Crystal record: Hf2Zn3Al3 (Pmmm)

The starting structure is a calculated one from the Open Quantum Materials Database.

How was it computed?
The geometry is from r2SCAN (VASP, 450 eV cutoff) under symmetry constraints. Values from PBEsol (VASP) and the machine-learned potential PET-MAD-S 1.6 follow a separate relaxation.

Computing times, on virtual CPUs of a shared Intel Xeon server
Method | k-points | One run
r2SCAN (VASP) | 9×9×4 | not given
r2SCAN (GPAW) | 9×9×4 | 3.9 min on 6 CPUs
PBEsol (VASP) | 9×9×4 | not given
MS0 (VASP) | 9×9×4 | not given
SCAN (VASP) | 9×9×4 | not given
HSE06 (VASP) | 8×8×4 | not given
PET-MAD-S 1.6 | n/a | under 1 s on 1 CPU
One run is the wall time to compute the 8-atom cell from scratch, at fixed geometry with those k-points, plus any analysis of its bands, orbitals and charges, which differs between methods. HSE06 (VASP) takes its exact exchange from every second k-point along each axis.

The density of states is a broadened average over interpolated bands, and can be 20% or more from the value at the Fermi level itself. The k-mesh alone can make changes of about 3% in the density of states, so its trend here is hardly resolved.

What does the calculation predict?
Formation energy (eV/atom): r2SCAN gives −0.397, PBEsol gives −0.377, PET-MAD-S 1.6 gives −0.390
Volume per atom (Å³): r2SCAN gives 16.20, PBEsol gives 16.02, PET-MAD-S 1.6 gives 16.17
Bulk modulus (GPa): PET-MAD-S 1.6 gives 99
Density of states at E_F (states/eV per atom): r2SCAN gives 0.26, PBEsol gives 0.27
Highest phonon at Γ (cm⁻¹): PBEsol gives 336, PET-MAD-S 1.6 gives 336

It has no band gap in r2SCAN. It has none in HSE06 either.

What has been measured?
The measured formation enthalpy is −0.4674 eV/atom at 300 K (Delsante et al., 2024; on samples of about this composition whose sites are disordered; it is an enthalpy at finite temperature), while r2SCAN gives −0.397 eV/atom.

What is known of its stability?
At 0 K, PBEsol finds no imaginary vibration at the zone centre.

Where are the atoms?
The crystal is orthorhombic (Pmmm). Its primitive cell in POSCAR format:
Hf2Zn3Al3
1.0
4.0207 0 0
0 0 -4.0313
0 7.994 0
Al Zn Hf
3 3 2
Direct
0.5 0 0
0.5 0 0.5
0 0.5 0.5
0 0.5 0
0.5 0.5 0.248
0.5 0.5 0.752
0 0 0.2514
0 0 0.7486